Relaxed structures: LiScS2

In LiScS2, one S atom in 26 was replaced by O or P. All runs used one cell of 52 atoms, in which the atoms and the lattice relaxed.

O substituting for S in LiScS2 (R-3m), 1 in 26, relaxed in PBEsol:
{"group": "R3", "cell": {"a": 13.089, "c": 18.036}, "sites": [["Li", "3a", 0, 0, 0.9989], ["Li", "9b", 0.025, 0.434, 0.667], ["Li", "9b", 0.0549, 0.8614, 0.3397], ["Li", "9b", 0.1024, 0.7453, 0.6672], ["Li", "9b", 0.1791, 0.049, 0.6682], ["O", "3a", 0, 0, 0.2082], ["S", "3a", 0, 0, 0.7543], ["S", "9b", 0.0223, 0.4349, 0.4206], ["S", "9b", 0.0304, 0.4403, 0.9145], ["S", "9b", 0.052, 0.8722, 0.581], ["S", "9b", 0.0523, 0.8689, 0.0826], ["S", "9b", 0.1044, 0.7434, 0.4208], ["S", "9b", 0.1064, 0.7419, 0.9145], ["S", "9b", 0.1784, 0.0509, 0.4186], ["S", "9b", 0.1803, 0.0521, 0.9148], ["Sc", "3a", 0, 0, 0.5008], ["Sc", "9b", 0.0249, 0.4328, 0.1673], ["Sc", "9b", 0.0542, 0.8726, 0.8345], ["Sc", "9b", 0.102, 0.7434, 0.1669], ["Sc", "9b", 0.164, 0.0469, 0.1678]]}

P substituting for S in LiScS2 (R-3m), 1 in 26, spin-polarized, relaxed in PBEsol:
{"group": "R3", "cell": {"a": 13.164, "c": 17.965}, "sites": [["Li", "3a", 0, 0, 0.0006], ["Li", "9b", 0.0254, 0.436, 0.6668], ["Li", "9b", 0.052, 0.8696, 0.3324], ["Li", "9b", 0.1034, 0.7441, 0.6668], ["Li", "9b", 0.1792, 0.0514, 0.6664], ["P", "3a", 0, 0, 0.2498], ["S", "3a", 0, 0, 0.7524], ["S", "9b", 0.0242, 0.4352, 0.9141], ["S", "9b", 0.0261, 0.436, 0.4191], ["S", "9b", 0.0514, 0.872, 0.5806], ["S", "9b", 0.0514, 0.8714, 0.0859], ["S", "9b", 0.1013, 0.7436, 0.9143], ["S", "9b", 0.1027, 0.7433, 0.4191], ["S", "9b", 0.1794, 0.0513, 0.4191], ["S", "9b", 0.1795, 0.0512, 0.9141], ["Sc", "3a", 0, 0, 0.4998], ["Sc", "9b", 0.0255, 0.4357, 0.1664], ["Sc", "9b", 0.0516, 0.8719, 0.8333], ["Sc", "9b", 0.1026, 0.7434, 0.1667], ["Sc", "9b", 0.1786, 0.0511, 0.1673]]}
